Relaxed structures: GaAl3BAs5

In GaAl3BAs5, every As atom was replaced by P or Sb. Each began in the structure of GaAl3BAs5, and the atoms and the lattice relaxed within its symmetry.

GaAl3BP5 (R3m), relaxed in r2SCAN:
{"group": "R3m", "cell": {"a": 3.75, "c": 46.233}, "sites": [["Al", "3a", 0, 0, 0.0013], ["Al", "3a", 0, 0, 0.4041], ["Al", "3a", 0, 0, 0.5983], ["B", "3a", 0, 0, 0.8021], ["Ga", "3a", 0, 0, 0.1959], ["P", "3a", 0, 0, 0.0524], ["P", "3a", 0, 0, 0.2466], ["P", "3a", 0, 0, 0.4554], ["P", "3a", 0, 0, 0.6494], ["P", "3a", 0, 0, 0.8444]]}

GaAl3BP5 (R3m), relaxed in PBEsol:
{"group": "R3m", "cell": {"a": 3.735, "c": 46.21}, "sites": [["Al", "3a", 0, 0, 0.0014], ["Al", "3a", 0, 0, 0.4045], ["Al", "3a", 0, 0, 0.5983], ["B", "3a", 0, 0, 0.8019], ["Ga", "3a", 0, 0, 0.1958], ["P", "3a", 0, 0, 0.0524], ["P", "3a", 0, 0, 0.2464], ["P", "3a", 0, 0, 0.4558], ["P", "3a", 0, 0, 0.6493], ["P", "3a", 0, 0, 0.8442]]}

GaAl3BP5 (R3m), relaxed in HSE06:
{"group": "R3m", "cell": {"a": 3.744, "c": 46.258}, "sites": [["Al", "3a", 0, 0, 0.4016], ["Al", "3a", 0, 0, 0.5958], ["Al", "3a", 0, 0, 0.9986], ["B", "3a", 0, 0, 0.1981], ["Ga", "3a", 0, 0, 0.8042], ["P", "3a", 0, 0, 0.1558], ["P", "3a", 0, 0, 0.3505], ["P", "3a", 0, 0, 0.5445], ["P", "3a", 0, 0, 0.7533], ["P", "3a", 0, 0, 0.9476]]}

GaAl3BSb5 (R3m), relaxed in r2SCAN:
{"group": "R3m", "cell": {"a": 4.242, "c": 52.239}, "sites": [["Al", "3a", 0, 0, 0.4016], ["Al", "3a", 0, 0, 0.5962], ["Al", "3a", 0, 0, 0.9989], ["B", "3a", 0, 0, 0.1984], ["Ga", "3a", 0, 0, 0.8037], ["Sb", "3a", 0, 0, 0.1548], ["Sb", "3a", 0, 0, 0.3505], ["Sb", "3a", 0, 0, 0.5449], ["Sb", "3a", 0, 0, 0.7531], ["Sb", "3a", 0, 0, 0.9478]]}

GaAl3BSb5 (R3m), relaxed in PBEsol:
{"group": "R3m", "cell": {"a": 4.218, "c": 52.12}, "sites": [["Al", "3a", 0, 0, 0.4016], ["Al", "3a", 0, 0, 0.5959], ["Al", "3a", 0, 0, 0.9987], ["B", "3a", 0, 0, 0.1986], ["Ga", "3a", 0, 0, 0.8038], ["Sb", "3a", 0, 0, 0.155], ["Sb", "3a", 0, 0, 0.3506], ["Sb", "3a", 0, 0, 0.5447], ["Sb", "3a", 0, 0, 0.7533], ["Sb", "3a", 0, 0, 0.9478]]}

GaAl3BSb5 (R3m), relaxed in HSE06:
{"group": "R3m", "cell": {"a": 4.23, "c": 52.213}, "sites": [["Al", "3a", 0, 0, 0.0012], ["Al", "3a", 0, 0, 0.4038], ["Al", "3a", 0, 0, 0.5985], ["B", "3a", 0, 0, 0.8015], ["Ga", "3a", 0, 0, 0.1963], ["Sb", "3a", 0, 0, 0.0522], ["Sb", "3a", 0, 0, 0.2469], ["Sb", "3a", 0, 0, 0.4551], ["Sb", "3a", 0, 0, 0.6495], ["Sb", "3a", 0, 0, 0.8451]]}

GaAl3BP5 (R3m), held on the lattice of GaAl3BAs5, relaxed in r2SCAN:
{"group": "R3m", "cell": {"a": 3.901, "c": 47.996}, "sites": [["Al", "3a", 0, 0, 0.001], ["Al", "3a", 0, 0, 0.4038], ["Al", "3a", 0, 0, 0.5982], ["B", "3a", 0, 0, 0.8028], ["Ga", "3a", 0, 0, 0.1957], ["P", "3a", 0, 0, 0.0524], ["P", "3a", 0, 0, 0.2468], ["P", "3a", 0, 0, 0.4553], ["P", "3a", 0, 0, 0.6495], ["P", "3a", 0, 0, 0.8444]]}

GaAl3BP5 (R3m), held on the lattice of GaAl3BAs5, relaxed in PBEsol:
{"group": "R3m", "cell": {"a": 3.89, "c": 48.001}, "sites": [["Al", "3a", 0, 0, 0.4019], ["Al", "3a", 0, 0, 0.5959], ["Al", "3a", 0, 0, 0.9989], ["B", "3a", 0, 0, 0.1973], ["Ga", "3a", 0, 0, 0.8044], ["P", "3a", 0, 0, 0.1558], ["P", "3a", 0, 0, 0.3505], ["P", "3a", 0, 0, 0.5444], ["P", "3a", 0, 0, 0.7534], ["P", "3a", 0, 0, 0.9475]]}

GaAl3BP5 (R3m), held on the lattice of GaAl3BAs5, relaxed in HSE06:
{"group": "R3m", "cell": {"a": 3.898, "c": 48.072}, "sites": [["Al", "3a", 0, 0, 0.4018], ["Al", "3a", 0, 0, 0.5961], ["Al", "3a", 0, 0, 0.9989], ["B", "3a", 0, 0, 0.1974], ["Ga", "3a", 0, 0, 0.8044], ["P", "3a", 0, 0, 0.1558], ["P", "3a", 0, 0, 0.3504], ["P", "3a", 0, 0, 0.5446], ["P", "3a", 0, 0, 0.7531], ["P", "3a", 0, 0, 0.9476]]}
